Computed properties of Na3BaSr2P3 (Amm2)

Na3BaSr2P3 was derived from NaSrP (P-62m) by replacing 33.3% of the Sr by Ba in an ordered pattern.

Method
PBEsol: plane-wave DFT (our DFT code), gave the structure
G0W0@PBE: many-body GW (VASP), at the PBEsol geometry
r2SCAN+SOC: meta-GGA DFT (our DFT code), relaxed for itself

Computing times, on virtual CPUs of a shared Intel Xeon (Granite Rapids) server
Method | k-points | One run
PBEsol (our DFT code) | 4×4×6 | 32 s on 1 CPU
r2SCAN+SOC (our DFT code) | 4×4×6 | 1.9 min on 6 CPUs
PBE0@PBE (GPAW) | 2×2×3 | not given
G0W0@PBE (VASP) | 2×2×3 | not given
One run is the wall time to compute the 9-atom cell from scratch, at fixed geometry with those k-points, plus any analysis of its bands, orbitals and charges, which differs between methods.

The G0W0@PBE gap is rough, as its k-mesh is coarse. The formation energy's elemental references include orthorhombic P.

Structure
The crystal is orthorhombic (Amm2). Its primitive cell in extended XYZ format, in Å:
9
Lattice="7.7167 0.0493 0 -3.8156 6.6089 0 0 0 4.5067" pbc="T T T"
Na 2.032 6.628 0
Na 0.96 1.604 0
Na -2.894 5.012 0
P 0.072 4.471 0
P -3.787 6.559 2.253
P 3.809 2.223 0
Ba -1.59 2.754 2.253
Sr 3.185 0.027 2.253
Sr 2.285 3.914 2.253

Properties
Property | PBEsol | G0W0@PBE | r2SCAN+SOC
Band gap (eV) | 1.19 | 2.05 | 1.65
Formation energy (eV/atom) | −0.816 | n/a | −0.984
Volume per atom (Å³) | 25.63 | n/a | 26.39
Bulk modulus (GPa) | 39 | n/a | n/a
Harmonic-mean electron mass (m_e) | 0.370 | n/a | n/a

In PBEsol the gap is direct; the valence edge is mainly P p; the conduction edge is mainly Ba d and Sr d. Local-orbital PBE+D3 in the program CP2K disagrees on the harmonic-mean electron mass, giving 0.158 m_e. PBE in the program VASP disagrees on the harmonic-mean electron mass, giving 0.161 m_e.

Stability
At 0 K, PBEsol finds no imaginary vibration at the zone centre.